Computed properties of GaSn4 (Ccce)

GaSn4 was derived from IrSn4 (Ccce) by replacing Ir by Ga.

VASP relaxed the cell in PBEsol, with PBE PAW potentials (Ga_d, Sn_d), a 450 eV cutoff, Gaussian smearing of 0.1 eV. A copy was also relaxed with the machine-learned potential PET-MAD-S 1.6.

Computing times, on virtual CPUs of a shared server
Method | k-points | One run
PBEsol (VASP) | 5×5×5 | 4.1 min on 1 CPU
LAK (VASP) | 5×5×5 | 8.2 min on 1 CPU
PET-MAD-S 1.6 | n/a | under 1 s on 1 CPU
One run is the wall time to compute the 10-atom cell from scratch, at fixed geometry with those k-points, plus any analysis of its bands, orbitals and charges, which differs between methods.

A machine-learned potential finds that this structure, once disturbed, distorts and gains at least 6 meV per atom. The density of states is a broadened average over interpolated bands, and can be 20% or more from the value at the Fermi level itself.

The crystal is orthorhombic (Ccce). Its primitive cell in extended XYZ format, in Å:
10
Lattice="3.7376 5.8015 0 -6.8988 -0.1851 0 0 0 6.531" pbc="T T T"
Sn -1.948 0.079 4.405
Sn -4.104 3.91 2.126
Sn -3.529 2.888 5.392
Sn -2.524 1.101 1.139
Sn 0.368 2.729 5.392
Sn -0.638 4.515 1.139
Sn -1.213 5.537 4.405
Sn 0.943 1.707 2.126
Ga -1.581 2.808 3.266
Ga 0 0 0

Property | Method and value
Formation energy (eV/atom) | PBEsol gives 0.033, PET-MAD-S 1.6 gives 0.198
Volume per atom (Å³) | PBEsol gives 25.69, PET-MAD-S 1.6 gives 26.57
Density of states at E_F (states/eV per atom) | PBEsol gives 0.55

It has no band gap in PBEsol, and the states at the Fermi level are mainly Sn p. With 7×7×6 k-points in place of 5×5×5, PBEsol gives a density of states at E_F of 0.50 states/eV per atom.

At 0 K, PET-MAD-S 1.6 finds almost no stiffness against one strain. In PBEsol it is unstable against its elements.